Relaxed structures: MgAgSn

One point defect at a time was put into MgAgSn: Mg vacancy; Sn vacancy; B interstitial. The perfect cell has 30 atoms. Its lattice was held, and the atoms relaxed.

MgAgSn (I4/mmm), relaxed in r2SCAN:
{"group": "I4/mmm", "cell": {"a": 3.264, "c": 24.406}, "sites": [["Ag", "4e", 0, 0, 0.2843], ["Mg", "4e", 0, 0, 0.148], ["Sn", "4e", 0, 0, 0.4387]]}

MgAgSn (I4/mmm), relaxed in PBEsol:
{"group": "I4/mmm", "cell": {"a": 3.241, "c": 24.293}, "sites": [["Ag", "4e", 0, 0, 0.2839], ["Mg", "4e", 0, 0, 0.1491], ["Sn", "4e", 0, 0, 0.4387]]}

A neutral Mg vacancy in MgAgSn (I4/mmm), 30-atom cell, relaxed in r2SCAN:
{"group": "I4", "cell": {"a": 7.298, "c": 24.406}, "sites": [["Ag", "2a", 0, 0, 0.0891], ["Ag", "2a", 0, 0, 0.5158], ["Ag", "8c", 0.096, 0.3106, 0.5806], ["Ag", "8c", 0.0989, 0.2736, 0.0112], ["Mg", "2a", 0, 0, 0.6491], ["Mg", "8c", 0.0885, 0.3022, 0.4477], ["Mg", "8c", 0.1058, 0.3037, 0.1528], ["Sn", "2a", 0, 0, 0.2369], ["Sn", "2a", 0, 0, 0.3602], ["Sn", "8c", 0.0992, 0.2834, 0.8657], ["Sn", "8c", 0.1002, 0.2997, 0.7422]]}

A neutral Mg vacancy in MgAgSn (I4/mmm), 30-atom cell, relaxed in PBEsol:
{"group": "I4", "cell": {"a": 7.248, "c": 24.293}, "sites": [["Ag", "2a", 0, 0, 0.0893], ["Ag", "2a", 0, 0, 0.5167], ["Ag", "8c", 0.0947, 0.3124, 0.5797], ["Ag", "8c", 0.0988, 0.2709, 0.0113], ["Mg", "2a", 0, 0, 0.6472], ["Mg", "8c", 0.0884, 0.302, 0.4494], ["Mg", "8c", 0.1069, 0.3038, 0.1515], ["Sn", "2a", 0, 0, 0.2365], ["Sn", "2a", 0, 0, 0.36], ["Sn", "8c", 0.099, 0.2851, 0.8663], ["Sn", "8c", 0.0997, 0.2993, 0.7423]]}

A neutral Sn vacancy in MgAgSn (I4/mmm), 30-atom cell, relaxed in r2SCAN:
{"group": "I4", "cell": {"a": 7.298, "c": 24.406}, "sites": [["Ag", "2a", 0, 0, 0.0878], ["Ag", "2a", 0, 0, 0.5151], ["Ag", "8c", 0.0961, 0.3016, 0.5841], ["Ag", "8c", 0.0979, 0.294, 0.0158], ["Mg", "2a", 0, 0, 0.6495], ["Mg", "2a", 0, 0, 0.9448], ["Mg", "8c", 0.0942, 0.2965, 0.1551], ["Mg", "8c", 0.0988, 0.2989, 0.4476], ["Sn", "2a", 0, 0, 0.3576], ["Sn", "8c", 0.1042, 0.3043, 0.8607], ["Sn", "8c", 0.1065, 0.2877, 0.7384]]}

A neutral Sn vacancy in MgAgSn (I4/mmm), 30-atom cell, relaxed in PBEsol:
{"group": "I4", "cell": {"a": 7.248, "c": 24.293}, "sites": [["Ag", "2a", 0, 0, 0.0859], ["Ag", "2a", 0, 0, 0.5164], ["Ag", "8c", 0.0976, 0.3019, 0.5842], ["Ag", "8c", 0.0985, 0.2966, 0.0162], ["Mg", "2a", 0, 0, 0.6492], ["Mg", "2a", 0, 0, 0.9474], ["Mg", "8c", 0.0956, 0.2957, 0.1536], ["Mg", "8c", 0.0986, 0.2978, 0.4487], ["Sn", "2a", 0, 0, 0.3545], ["Sn", "8c", 0.1037, 0.3031, 0.8609], ["Sn", "8c", 0.1064, 0.2906, 0.7383]]}

A neutral B interstitial in MgAgSn (I4/mmm), 30-atom cell, relaxed in r2SCAN:
31
Lattice="-3.2636 -6.5272 0 6.5272 -3.2636 0 1.6318 -4.8954 12.2029" pbc="T T T"
Sn 1.637 -8.154 1.473
Sn -1.646 -4.898 1.471
Sn 1.63 -4.887 1.465
Sn 1.638 -1.642 1.478
Sn 4.885 -4.896 1.594
Mg 3.29 -9.793 3.536
Mg 3.228 -6.523 3.545
Mg -0.007 -3.297 3.533
Mg 3.263 -3.235 3.548
Mg -0.002 -6.528 3.578
Ag -1.688 -8.211 5.148
Ag 4.897 -4.895 5.139
Ag 1.681 -8.204 5.156
Ag 4.847 -8.114 5.15
Ag 1.666 -4.849 5.159
Ag -0.011 -6.536 6.593
Ag -0.004 -9.815 6.84
Ag 3.239 -9.794 6.846
Ag 3.294 -6.526 6.844
Ag 6.518 -6.498 6.851
Mg 1.626 -11.422 8.48
Mg 1.662 -8.17 8.531
Mg 1.643 -4.863 8.531
Mg 4.881 -11.458 8.553
Mg 4.857 -8.145 8.553
B -0.009 -6.527 8.704
Sn 3.219 -12.997 10.7
Sn 0.062 -9.847 10.698
Sn 3.206 -9.844 10.691
Sn 3.325 -6.472 10.707
Sn 6.605 -9.783 10.886

A neutral B interstitial in MgAgSn (I4/mmm), 30-atom cell, relaxed in PBEsol:
31
Lattice="-3.2414 -6.4828 0 6.4828 -3.2414 0 1.6207 -4.8621 12.1465" pbc="T T T"
Sn 1.615 -4.86 1.446
Sn 1.617 -8.099 1.455
Sn -1.633 -4.865 1.451
Sn 1.622 -1.625 1.46
Sn 4.847 -4.862 1.611
Mg 3.268 -9.717 3.548
Mg -0.002 -3.278 3.545
Mg -0.006 -6.484 3.586
Mg 3.2 -6.487 3.557
Mg 3.228 -3.21 3.56
Ag -1.67 -8.145 5.142
Ag 1.657 -8.139 5.149
Ag 4.82 -8.068 5.144
Ag 4.862 -4.862 5.113
Ag 1.644 -4.825 5.151
Ag -0.011 -6.49 6.604
Ag 0.003 -9.747 6.794
Ag 3.217 -9.735 6.799
Ag 3.266 -6.472 6.797
Ag 6.464 -6.458 6.803
Mg 1.616 -11.342 8.423
Mg 4.841 -11.384 8.465
Mg 1.651 -8.118 8.451
Mg 4.824 -8.083 8.466
Mg 1.636 -4.833 8.451
B -0.015 -6.484 8.709
Sn 3.22 -12.916 10.638
Sn 0.054 -9.771 10.635
Sn 3.206 -9.761 10.627
Sn 3.31 -6.442 10.646
Sn 6.581 -9.715 10.881
